Trigonal HfNb7Al2C6 from first principles

The starting structure is that of Nb4AlC3 (P6_3/mmc), with 1/8 of the Nb replaced by Hf in one ordered arrangement.

r2SCAN: meta-GGA DFT (our DFT code), gave the structure
PBEsol: plane-wave DFT (our DFT code), relaxed for itself
PET-OMat-S: machine-learned potential, relaxed for itself

Computing times, on virtual CPUs of a shared AMD EPYC server
Method | k-points | One run
r2SCAN (our DFT code) | 11×11×1 | 54 s on 1 CPU
r2SCAN (VASP) | 11×11×1 | not given
PBEsol (our DFT code) | 11×11×1 | 39 s on 1 CPU
rMS-RPBEl (VASP) | 11×11×1 | not given
r2SCAN+rVV10 (VASP) | 11×11×1 | not given
HSE06 (our DFT code) | 10×10×1 | 98 s on 4 CPUs
PET-OMat-S | n/a | under 1 s on 1 CPU
One run is the wall time to compute the 16-atom cell from scratch, at fixed geometry with those k-points, plus any analysis of its bands, orbitals and charges, which differs between methods.

The formation energy's elemental references include diamond-cubic C. The density of states is a broadened average over interpolated bands, and can be 20% or more from the value at the Fermi level itself. The k-mesh alone can make changes of about 3% in the density of states, so its trend here is hardly resolved.

Property | r2SCAN | PBEsol | PET-OMat-S
Formation energy (eV/atom) | −0.724 | −0.674 | −0.580
Bulk modulus (GPa) | n/a | 224 | 199
Density of states within 0.4 eV of E_F (states/eV per atom) | 0.24 | 0.24 | n/a
Shear modulus (GPa) | n/a | 158 | 132

At 0 K, PBEsol finds no imaginary vibration at the zone centre.

The crystal is trigonal (P3m1). Its primitive cell in fractional coordinates:
a, b, c = 3.153, 3.153, 24.409 Å; α, β, γ = 90°, 90°, 120°
C 0.3333 0.6667 0.8911
C 0.6667 0.3333 0.3949
C 0.6667 0.3333 0.1062
C 0 0 0.5028
C 0.3333 0.6667 0.6097
C 0 0 0.9985
Al 0.3333 0.6667 0.2467
Al 0.6667 0.3333 0.7504
Nb 0 0 0.8428
Nb 0 0 0.1544
Nb 0 0 0.6586
Nb 0.6667 0.3333 0.9439
Nb 0.3333 0.6667 0.4474
Nb 0.3333 0.6667 0.0534
Nb 0.6667 0.3333 0.5563
Hf 0 0 0.3427